Relaxed structures: In6GaAlN8

One point defect at a time was put into In6GaAlN8: N vacancy (site 3 of 8); In vacancy (site 2 of 6). The perfect cell has 32 atoms. Its lattice was held, and the atoms relaxed.

In6GaAlN8 (Cm), relaxed in r2SCAN+D4:
{"group": "Cm", "cell": {"a": 12.647, "b": 3.421, "c": 11.905, "beta": 118.28}, "sites": [["Al", "2a", 0.4986, 0.5, 0.3301], ["Ga", "2a", 0.2476, 0, 0.792], ["In", "2a", 0.0051, 0.5, 0.5816], ["In", "2a", 0.2413, 0.5, 0.5395], ["In", "2a", 0.2511, 0.5, 0.0377], ["In", "2a", 0.256, 0, 0.2942], ["In", "2a", 0.4939, 0.5, 0.8303], ["In", "2a", 0.4997, 0, 0.0898], ["N", "2a", 0.0461, 0.5, 0.4229], ["N", "2a", 0.0603, 0.5, 0.951], ["N", "2a", 0.0608, 0, 0.2133], ["N", "2a", 0.0722, 0, 0.7031], ["N", "2a", 0.2982, 0.5, 0.7427], ["N", "2a", 0.3082, 0, 0.9743], ["N", "2a", 0.3135, 0, 0.4944], ["N", "2a", 0.3274, 0.5, 0.243]]}

A neutral N vacancy (site 3 of 8) in In6GaAlN8 (Cm), 32-atom cell, relaxed in r2SCAN:
31
Lattice="6.3416 -1.7134 0.0011 0 -6.8537 0 -0.6758 1.7134 -10.518" pbc="T T T"
In 2.286 -3.424 -10.121
In 2.289 -0.004 -10.128
In 5.135 -5.142 -9.582
In 5.181 -1.714 -9.629
N 5.229 -6.857 -8.259
N 5.208 -3.424 -8.267
N 2.103 -3.418 -7.937
N 2.106 -0.002 -7.942
In 0.901 -5.138 -7.384
In 0.862 -1.71 -7.389
Al 3.764 -3.209 -7.128
Al 3.769 -0.208 -7.13
N 3.867 -1.707 -6.02
N 0.525 -5.106 -5.288
N 0.468 -1.74 -5.298
In 5.547 -5.147 -4.863
In 5.716 -1.698 -4.796
In 2.556 -5.142 -4.479
In 2.403 -1.725 -4.36
N 2.601 -6.839 -3.128
N 2.618 -3.453 -3.124
N 5.253 -5.146 -2.683
N 5.237 -1.71 -2.687
Ga 4.317 -6.848 -2.182
Ga 4.33 -3.435 -2.185
In 0.896 -3.449 -1.811
In 0.893 0.017 -1.794
N 1.036 -5.139 -0.496
N 1.059 -1.719 -0.544
N 4.041 -6.853 -0.26
N 4.056 -3.429 -0.262

A neutral N vacancy (site 3 of 8) in In6GaAlN8 (Cm), 32-atom cell, relaxed in PBEsol:
31
Lattice="6.3311 -1.7114 0.0058 0 -6.8455 0 -0.6825 1.7114 -10.4941" pbc="T T T"
In 2.274 -3.42 -10.094
In 2.276 -0.004 -10.101
In 5.12 -5.135 -9.559
In 5.162 -1.712 -9.599
N 5.22 -6.847 -8.241
N 5.204 -3.423 -8.247
N 2.092 -3.416 -7.917
N 2.093 0.001 -7.922
In 0.892 -5.131 -7.371
In 0.86 -1.708 -7.374
Al 3.757 -3.217 -7.096
Al 3.76 -0.195 -7.098
N 3.858 -1.705 -5.992
N 0.517 -5.099 -5.277
N 0.459 -1.74 -5.288
In 5.529 -5.141 -4.853
In 5.703 -1.696 -4.781
In 2.542 -5.135 -4.469
In 2.39 -1.724 -4.35
N 2.593 -6.831 -3.122
N 2.611 -3.449 -3.118
N 5.244 -5.14 -2.677
N 5.231 -1.708 -2.675
Ga 4.31 -6.841 -2.176
Ga 4.324 -3.43 -2.178
In 0.892 -3.444 -1.808
In 0.89 0.016 -1.788
N 1.036 -5.132 -0.498
N 1.056 -1.718 -0.543
N 4.033 -6.845 -0.255
N 4.048 -3.425 -0.255

A neutral N vacancy (site 3 of 8) in In6GaAlN8 (Cm), 32-atom cell, relaxed in r2SCAN+D4:
31
Lattice="6.3237 -1.7103 0.0033 0 -6.8411 0 -0.6775 1.7103 -10.4841" pbc="T T T"
In 2.276 -3.418 -10.086
In 2.279 -0.004 -10.095
In 5.163 -1.711 -9.594
In 5.117 -5.132 -9.549
N 5.211 -6.844 -8.23
N 5.193 -3.419 -8.237
N 2.096 -3.414 -7.908
N 2.098 0 -7.914
In 0.895 -5.128 -7.362
In 0.86 -1.707 -7.366
Al 3.753 -3.207 -7.096
Al 3.756 -0.204 -7.099
N 3.854 -1.704 -5.996
N 0.52 -5.095 -5.27
N 0.463 -1.737 -5.28
In 5.525 -5.137 -4.852
In 5.699 -1.694 -4.778
In 2.548 -5.132 -4.471
In 2.394 -1.722 -4.344
N 2.592 -6.825 -3.119
N 2.611 -3.449 -3.116
N 5.237 -5.137 -2.676
N 5.221 -1.707 -2.675
Ga 4.304 -6.835 -2.175
Ga 4.319 -3.43 -2.177
In 0.893 -3.444 -1.808
In 0.89 0.018 -1.788
N 1.033 -5.129 -0.494
N 1.056 -1.717 -0.544
N 4.028 -6.84 -0.258
N 4.045 -3.423 -0.259

A neutral In vacancy (site 2 of 6) in In6GaAlN8 (Cm), 32-atom cell, spin-polarized, relaxed in r2SCAN:
31
Lattice="6.3416 -1.7134 0.0011 0 -6.8537 0 -0.6758 1.7134 -10.518" pbc="T T T"
In 2.296 -3.422 -10.112
In 2.285 0.001 -10.111
In 5.17 -5.14 -9.579
In 5.18 -1.706 -9.603
N 5.239 -6.858 -8.285
N 5.209 -3.414 -8.303
N 2.069 -3.404 -7.966
N 2.077 -0.012 -7.981
In 0.899 -5.129 -7.389
In 0.852 -1.715 -7.387
Al 3.767 -3.38 -7.085
Al 3.767 -0.04 -7.092
N 3.697 -5.138 -6.219
N 3.841 -1.706 -6.082
N 0.618 -5.287 -5.295
N 0.486 -1.631 -5.318
In 5.611 -1.712 -4.815
In 2.551 -5.153 -4.379
In 2.385 -1.71 -4.43
N 2.636 -6.874 -3.116
N 2.636 -3.414 -3.146
N 5.257 -1.709 -2.676
N 5.207 -5.14 -2.46
Ga 4.314 -6.902 -2.157
Ga 4.319 -3.378 -2.173
In 0.932 -3.432 -1.831
In 0.913 0.008 -1.8
N 1.056 -5.132 -0.53
N 1.058 -1.718 -0.549
N 4.054 -3.421 -0.261
N 4.055 -6.853 -0.246

A neutral In vacancy (site 2 of 6) in In6GaAlN8 (Cm), 32-atom cell, spin-polarized, relaxed in PBEsol:
31
Lattice="6.3311 -1.7114 0.0058 0 -6.8455 0 -0.6825 1.7114 -10.4941" pbc="T T T"
In 2.281 -3.417 -10.094
In 2.267 -0.001 -10.096
In 5.152 -5.136 -9.552
In 5.16 -1.704 -9.571
N 5.232 -6.849 -8.259
N 5.199 -3.413 -8.279
N 2.058 -3.397 -7.953
N 2.064 -0.016 -7.966
In 0.899 -5.12 -7.371
In 0.845 -1.715 -7.382
Al 3.755 -3.389 -7.052
Al 3.756 -0.028 -7.057
N 3.677 -5.132 -6.199
N 3.835 -1.705 -6.054
N 0.621 -5.273 -5.285
N 0.504 -1.608 -5.313
In 5.607 -1.696 -4.795
In 2.554 -5.149 -4.372
In 2.39 -1.716 -4.403
N 2.624 -6.867 -3.105
N 2.62 -3.417 -3.126
N 5.243 -1.708 -2.665
N 5.194 -5.135 -2.475
Ga 4.315 -6.873 -2.156
Ga 4.318 -3.395 -2.17
In 0.898 -3.431 -1.835
In 0.906 0.007 -1.795
N 1.051 -5.127 -0.528
N 1.05 -1.719 -0.547
N 4.048 -3.417 -0.251
N 4.045 -6.847 -0.237

A neutral In vacancy (site 2 of 6) in In6GaAlN8 (Cm), 32-atom cell, spin-polarized, relaxed in r2SCAN+D4:
31
Lattice="6.3237 -1.7103 0.0033 0 -6.8411 0 -0.6775 1.7103 -10.4841" pbc="T T T"
In 2.286 -3.414 -10.079
In 2.276 0.001 -10.077
In 5.163 -1.703 -9.57
In 5.152 -5.129 -9.546
N 5.222 -6.845 -8.257
N 5.194 -3.407 -8.275
N 2.061 -3.398 -7.937
N 2.066 -0.01 -7.95
In 0.891 -5.116 -7.362
In 0.845 -1.713 -7.359
Al 3.756 -3.373 -7.06
Al 3.755 -0.04 -7.067
N 3.691 -5.128 -6.198
N 3.827 -1.702 -6.061
N 0.613 -5.272 -5.27
N 0.471 -1.641 -5.295
In 5.593 -1.709 -4.797
In 2.548 -5.143 -4.363
In 2.372 -1.709 -4.416
N 2.628 -6.863 -3.108
N 2.63 -3.407 -3.136
N 5.242 -1.706 -2.664
N 5.191 -5.131 -2.46
Ga 4.303 -6.889 -2.152
Ga 4.309 -3.372 -2.166
In 0.927 -3.426 -1.83
In 0.911 0.009 -1.795
N 1.053 -5.122 -0.53
N 1.056 -1.715 -0.55
N 4.043 -3.414 -0.259
N 4.043 -6.84 -0.244
